Relaxed structures: CdHgSTe

In CdHgSTe, a fraction x of the Te atoms was replaced by Se. Every composition used one cell of 12 atoms with 3 of these sites, and the atoms and the lattice relaxed.

Cd3Hg3S3Te2Se (P31m), relaxed in PBEsol (VASP):
{"group": "P31m", "cell": {"a": 7.493, "c": 7.086}, "sites": [["Cd", "3c", 0, 0.317, 0.0206], ["Hg", "1a", 0, 0, 0.4898], ["Hg", "2b", "1/3", "2/3", 0.4773], ["S", "3c", 0, 0.3294, 0.3765], ["Se", "1a", 0, 0, 0.8695], ["Te", "2b", "1/3", "2/3", 0.8724]]}

Cd3Hg3S3TeSe2 (P31m), relaxed in PBEsol (VASP):
{"group": "P31m", "cell": {"a": 7.415, "c": 6.997}, "sites": [["Cd", "3c", 0, 0.6501, 0.9848], ["Hg", "1a", 0, 0, 0.5239], ["Hg", "2b", "1/3", "2/3", 0.5101], ["S", "3c", 0, 0.6626, 0.6237], ["Se", "2b", "1/3", "2/3", 0.1277], ["Te", "1a", 0, 0, 0.125]]}
